Crystal record: CdHg2C3N6 (C2/m)

CdHg2C3N6 was modelled from CdCN2 (R-3m) by replacing 66.7% of the Cd by Hg in an ordered pattern.

Method
HSE06: hybrid DFT (VASP), gave the structure
r2SCAN: meta-GGA DFT (VASP), relaxed for itself
PET-OMat-S: machine-learned potential, relaxed for itself

Computing times, on virtual CPUs of a shared Intel Xeon server
Method | k-points | One run
HSE06 (VASP) | 3×3×3 | not given
r2SCAN (VASP) | 5×5×5 | not given
GLLB-SC (GPAW) | 5×5×5 | 4.7 min on 2 CPUs
SCAN+rVV10 (VASP) | 5×5×5 | not given
B1WC (VASP) | 3×3×3 | not given
PET-OMat-S | n/a | under 1 s on 1 CPU
One run is the wall time to compute the 12-atom cell from scratch, at fixed geometry with those k-points, plus any analysis of its bands, orbitals and charges, which differs between methods. Semilocal runs correct the energies, forces and stresses of HSE06 (VASP) for a coarse k-mesh, and a single run's time leaves them out.

A machine-learned potential finds that this structure, once disturbed, distorts and gains at least 28 meV per atom. Spin-orbit coupling is left out of the properties listed below, though the crystal holds Hg. The formation energy's elemental references include diamond-cubic C. The HSE06 k-mesh is coarse, which can put its gap about 0.05 eV off.

Structure
{"space_group": "C2/m (No. 12)", "abc_angstrom": [6.319, 10.937, 5.28], "angles": [90, 113.48, 90], "sites": [["C", "4h", 0, 0.1639, 0.5], ["C", "2d", 0, 0.5, 0.5], ["N", "8j", 0.0803, 0.1633, 0.7533], ["N", "4i", 0.4077, 0, 0.2469], ["Hg", "4g", 0, 0.3334, 0], ["Cd", "2a", 0, 0, 0]]}

Properties
Band gap (eV): HSE06 gives 2.10, r2SCAN gives 1.27
Formation energy (eV/atom): HSE06 gives 0.367, r2SCAN gives 0.276, PET-OMat-S gives 0.287
Volume per atom (Å³): HSE06 gives 13.95, r2SCAN gives 13.91, PET-OMat-S gives 14.43
Harmonic-mean electron mass (m_e): r2SCAN gives 0.654

In HSE06 the gap is indirect. In GPAW, PBEsol gives a band gap of 1.05 eV (while in VASP it gives 0.94 eV).

Stability
At 0 K, PBEsol in the program VASP finds it unstable, with imaginary vibration at the zone centre (down to 57i cm⁻¹), though local-orbital PBEsol in the program SIESTA finds no imaginary vibration at the zone centre. In HSE06 it is unstable against its elements.